Relaxed structures: Sn2SSe

The amount of Cl in Sn2SSe was varied, by putting it in place of one Se atom in cells of 28 and 16 atoms. In each cell the atoms and the lattice relaxed.

Cl substituting for Se in Sn2SSe (R-3m), 14.3% Cl, relaxed in PBEsol (VASP):
{"group": "R-3", "cell": {"a": 10.982, "c": 20.509}, "sites": [["Cl", "3a", 0, 0, 0], ["S", "3b", 0, 0, 0.5], ["S", "18f", 0.0411, 0.2418, 0.1696], ["Se", "18f", 0.0496, 0.239, 0.6677], ["Sn", "6c", 0, 0, 0.2476], ["Sn", "18f", 0.0477, 0.2364, 0.4197], ["Sn", "18f", 0.0506, 0.2462, 0.9115]]}

Cl substituting for Se in Sn2SSe (R-3m), 25% Cl, relaxed in PBEsol (VASP):
{"group": "R-3m", "cell": {"a": 8.265, "c": 20.483}, "sites": [["Cl", "3b", 0, 0, 0.5], ["S", "3a", 0, 0, 0], ["S", "9e", 0, 0.5, 0], ["Se", "9d", 0, 0.5, 0.5], ["Sn", "6c", 0, 0, 0.2534], ["Sn", "18h", 0.0049, 0.5024, 0.745]]}
